Relaxed structures: CoNiCu

Films of CoNiCu with (110) faces were cut to different thicknesses. Each has the bulk's composition, and bare surfaces. The in-plane lattice was held at the bulk's, and all atoms relaxed.

The (110) surface of CoNiCu (I4mm), 3.5 Å film, spin-polarized, relaxed in PBE (VASP):
6
Lattice="5.6679 -0.0053 0 -1.1031 3.365 0 0 0 14.7685" pbc="T T F"
Cu 5.093 1.67 6.485
Ni 2.843 2.795 6.546
Co 1.745 0.572 6.638
Co 1.193 2.255 8.13
Ni 3.395 1.113 8.223
Cu 4.541 3.352 8.283

The (110) surface of CoNiCu (I4mm), 5.3 Å film, spin-polarized, relaxed in PBE (VASP):
9
Lattice="5.6679 -0.0053 0 -1.1031 3.365 0 0 0 16.537" pbc="T T F"
Cu 5.107 1.674 6.473
Ni 2.799 2.781 6.539
Co 1.778 0.583 6.588
Ni 3.393 1.112 8.269
Co 1.183 2.251 8.269
Cu 4.547 3.354 8.269
Co 1.778 0.583 9.949
Ni 2.799 2.781 9.998
Cu 5.107 1.674 10.064

The (110) surface of CoNiCu (I4mm), 7.1 Å film, spin-polarized, relaxed in PBE (VASP):
12
Lattice="5.6679 -0.0053 0 -1.1031 3.365 0 0 0 18.3056" pbc="T T F"
Cu 5.102 1.673 6.484
Ni 2.822 2.789 6.548
Co 1.76 0.577 6.6
Co 1.198 2.256 8.215
Ni 3.37 1.105 8.27
Cu 4.559 3.358 8.262
Cu 5.11 1.675 10.043
Ni 2.819 2.787 10.036
Co 1.749 0.573 10.091
Co 1.208 2.259 11.706
Ni 3.374 1.106 11.757
Cu 4.551 3.355 11.821

The (110) surface of CoNiCu (I4mm), 8.8 Å film, spin-polarized, relaxed in PBE (VASP):
15
Lattice="5.6679 -0.0053 0 -1.1031 3.365 0 0 0 20.0741" pbc="T T F"
Cu 5.104 1.673 6.475
Ni 2.818 2.787 6.548
Co 1.765 0.579 6.596
Co 1.197 2.256 8.227
Ni 3.377 1.107 8.274
Cu 4.553 3.356 8.258
Co 1.752 0.574 10.037
Cu -0.55 1.683 10.037
Ni 2.802 2.782 10.037
Ni 3.377 1.107 11.801
Co 1.197 2.256 11.847
Cu 4.553 3.356 11.817
Co 1.765 0.579 13.478
Ni 2.818 2.787 13.527
Cu 5.104 1.673 13.599
